Relaxed structures: CoGaGe

Superlattices of CoGaGe and CoAlGe were built with (010) interfaces. Each has n planes of Ga and then n of Al, and n was varied. Indices refer to the conventional cell of the ordered crystal (Pnma). Each stands free: its atoms and lattice relaxed, so the two kinds of layer share one in-plane lattice. The two pure crystals are given unstrained, in the same structure.

CoGaGe (Pnma), relaxed in PBEsol (VASP):
{"group": "Pnma", "cell": {"a": 7.752, "b": 3.976, "c": 5.562}, "sites": [["Co", "4c", 0.1139, 0.25, 0.0058], ["Ga", "4c", 0.1198, 0.75, 0.2812], ["Ge", "4c", 0.1401, 0.75, 0.7569]]}

Co2AlGaGe2 (Pmc21), 1 + 1 superlattice, relaxed in PBEsol (VASP):
{"group": "Pmc2_1", "cell": {"a": 3.938, "b": 5.581, "c": 7.741}, "sites": [["Al", "2a", 0, 0.4768, 0.8765], ["Co", "2a", 0, 0.2414, 0.6159], ["Co", "2b", 0.5, 0.2574, 0.3868], ["Ga", "2b", 0.5, 0.0353, 0.1188], ["Ge", "2a", 0, 0.0047, 0.3617], ["Ge", "2b", 0.5, 0.492, 0.6403]]}

Co2AlGaGe2 (Pmc21), 1 + 1 superlattice, relaxed in BEEF-vdW (VASP):
{"group": "Pmc2_1", "cell": {"a": 4.012, "b": 5.653, "c": 7.882}, "sites": [["Al", "2a", 0, 0.4818, 0.8731], ["Co", "2a", 0, 0.2452, 0.6154], ["Co", "2b", 0.5, 0.2568, 0.3866], ["Ga", "2b", 0.5, 0.0298, 0.1222], ["Ge", "2a", 0, 0.0012, 0.8649], ["Ge", "2b", 0.5, 0.4967, 0.6377]]}

Co2AlGaGe2 (P21/c), 2 + 2 superlattice, relaxed in PBEsol (VASP):
{"group": "P2_1/c", "cell": {"a": 7.878, "b": 5.576, "c": 7.745, "beta": 90.01}, "sites": [["Al", "4e", 0.3753, 0.2249, 0.6228], ["Co", "4e", 0.1252, 0.0064, 0.1134], ["Co", "4e", 0.3745, 0.51, 0.3843], ["Ga", "4e", 0.1248, 0.7178, 0.8795], ["Ge", "4e", 0.1275, 0.2439, 0.8601], ["Ge", "4e", 0.378, 0.7444, 0.638]]}

Co2AlGaGe2 (P21/c), 2 + 2 superlattice, relaxed in BEEF-vdW (VASP):
{"group": "P2_1/c", "cell": {"a": 8.036, "b": 5.644, "c": 7.886, "beta": 90.0}, "sites": [["Al", "4e", 0.3757, 0.7298, 0.8741], ["Co", "4e", 0.1262, 0.5055, 0.3871], ["Co", "4e", 0.3755, 0.0075, 0.1155], ["Ga", "4e", 0.1251, 0.223, 0.6241], ["Ge", "4e", 0.129, 0.7472, 0.638], ["Ge", "4e", 0.3794, 0.2491, 0.3655]]}

CoAlGe (Pnma), relaxed in PBEsol (VASP):
{"group": "Pnma", "cell": {"a": 7.736, "b": 3.924, "c": 5.583}, "sites": [["Al", "4c", 0.1241, 0.75, 0.2754], ["Co", "4c", 0.1147, 0.25, 0.0106], ["Ge", "4c", 0.1384, 0.75, 0.7558]]}

CoAlGe (Pnma), relaxed in BEEF-vdW (VASP):
{"group": "Pnma", "cell": {"a": 7.851, "b": 3.974, "c": 5.65}, "sites": [["Al", "4c", 0.1271, 0.75, 0.2706], ["Co", "4c", 0.1149, 0.25, 0.0082], ["Ge", "4c", 0.1348, 0.75, 0.7489]]}
